Magnetic moments of Na4VNi3O8 (R-3m)

The starting structure is that of LiNiO2 (C2/m), with the Ni on one of its sites replaced by V, and Li replaced by Na.

VASP relaxed the atoms and the lattice in PBE+U, with PBE PAW potentials (O, Na_pv, V_pv, Ni_pv), a 520 eV cutoff, Gaussian smearing of 0.05 eV, U = 3.25 eV on V d, U = 6.2 eV on Ni d and 5×5×5 k-points along the computed cell's own vectors. r2SCAN was run once at that geometry, with no U, from the same starting spins. The spins are collinear and spin–orbit coupling is left out, so no moment has an orbital part. An atom's moment is the part within a sphere round it, so the atoms' moments needn't add up to the cell's. In a test, such moments on V to Ni lay typically 0.2 to 0.4 μB from measured ordered moments. In a test, a search of spin orders like the one below ended with antiparallel spins for three in four known antiferromagnets, and with parallel ones for seven in eight ferromagnets.

Computing times, on virtual CPUs of a shared Intel Xeon server
Method | k-points | Work | Runs | Total CPU time
PBE+U (VASP) | 5×5×5 | 1 cell of 16 atoms, relaxed | 8 | 3 h
r2SCAN (VASP) | 5×5×5 | 1 cell of 16 atoms, fixed geometry | 1 | 25 min
A total includes any relaxation, mostly from another method's geometry, and further runs for band edges, spin states, other properties or references, whose cells and meshes can differ.

In a metal, r2SCAN tends to overstate moments. The PBE+U formation energy is against the pure elements, each relaxed by the same method but with no U on V or Ni. It includes the fitted corrections of Wang et al. (2021) that the Materials Project uses: −0.687 eV for each O, −1.700 eV for each V and −2.541 eV for each Ni. In a test on known compounds, such values lay typically 0.05 eV per atom from measured enthalpies, and over 0.18 in one case of ten. It doesn't show whether the crystal is stable against other compounds.

The crystal is trigonal, R-3m (No. 166, hexagonal axes), with a = 6.244 Å, c = 14.897 Å. These and the sites are of the conventional cell, and the computed one has 16 atoms.

Element | Site | Position | Spin moment in PBE+U (μB) | Spin moment in r2SCAN (μB)
O | 18h | 0.1424, 0.2847, 0.0791 | 0.01 | 0.07
O | 6c | 0, 0, 0.2309 | −0.15 | −0.04
Na | 3b | 0, 0, 1/2 | 0.00 | 0.00
Na | 9e | 0, 1/2, 0 | 0.00 | 0.00
V | 3a | 0, 0, 0 | 0.26 | 0.31
Ni | 9d | 0, 1/2, 1/2 | 1.68 | 1.42

Property | Method and value
Net spin moment of the 16-atom cell | PBE+U gives 5.00 μB, r2SCAN gives 5.00 μB
Formation energy | PBE+U gives −1.682 eV/atom
Volume | PBE+U gives 10.48 Å³ per atom

In PBE+U the state given has parallel spins, and no gap or one of under 0.1 eV. Its spins started with sizes of 3 μB on V and 1 μB on Ni. The crystal was first relaxed from a start with parallel spins, and one other pattern of signs was then tried at that geometry. The first state is the one given. The other had antiparallel spins that don't cancel, with a net moment of 1.63 μB for this cell, and lay 8 meV per atom of Ni above it. So small a difference leaves the true order open. The relaxation kept the symmetry of the atoms and their starting spins. Any distortions of under 0.02 Å were then averaged out. The crystal started in the space group C2/m and ended in R-3m.